Tetragonal Ca2TaPt4Si3 from first principles

Ca2TaPt4Si3 was derived from Ca2TaIr4Si3 (P-4m2) by replacing Ir by Pt.

Structure relaxed by r2SCAN in our DFT code. Relaxed separately: the hybrid HSE06 (our DFT code), PBEsol (our DFT code) and the machine-learned potential SevenNet-0.

Computing times, on virtual CPUs of a shared AMD EPYC server
Method | k-points | One run
r2SCAN (our DFT code) | 8×8×3 | 69 s on 1 CPU
r2SCAN (VASP) | 8×8×3 | not given
PBEsol (our DFT code) | 8×8×3 | 36 s on 1 CPU
MS2 (VASP) | 8×8×3 | not given
MS-B86bl (VASP) | 8×8×3 | not given
HSE06 (our DFT code) | 8×8×3 | 82 s on 6 CPUs
SevenNet-0 | n/a | under 1 s on 1 CPU
One run is the wall time to compute the 10-atom cell from scratch, at fixed geometry with those k-points, plus any analysis of its bands, orbitals and charges, which differs between methods.

r2SCAN: This metal's shear constants change too much with the k-mesh or smearing to give. HSE06 tends to make a metal's bands too wide and its moments too large, so a GGA is often nearer to measurement. The density of states is a broadened average over interpolated bands, and can be 20% or more from the value at the Fermi level itself.

The crystal is tetragonal (P-4m2). Its primitive cell in POSCAR format:
Ca2TaPt4Si3
1.0
4.1356 0 0
0 4.1356 0
0 0 10.5318
Si Ca Ta Pt
3 2 1 4
Direct
0.5 0.5 0
0 0.5 0.6311
0.5 0 0.3689
0 0.5 0.2618
0.5 0 0.7382
0 0 0
0.5 0.5 0.5
0 0 0.5
0 0.5 0.8576
0.5 0 0.1424

Property | r2SCAN | HSE06 | PBEsol | SevenNet-0
Formation energy (eV/atom) | −0.925 | −0.937 | −0.880 | −0.908
Volume per atom (Å³) | 18.01 | 17.86 | 17.72 | 18.13
Bulk modulus (GPa) | 143 | 147 | 144 | 150
Density of states at E_F (states/eV per atom) | 0.65 | 0.47 | 0.64 | n/a
Shear modulus (GPa) | n/a | 40 | n/a | 28
Debye temperature from elasticity (K) | n/a | 251 | n/a | 213
Highest phonon at Γ (cm⁻¹) | n/a | 370 | 368 | 368

It has no band gap in r2SCAN. It has none in HSE06 either.

At 0 K, PBEsol finds no imaginary vibration at the zone centre.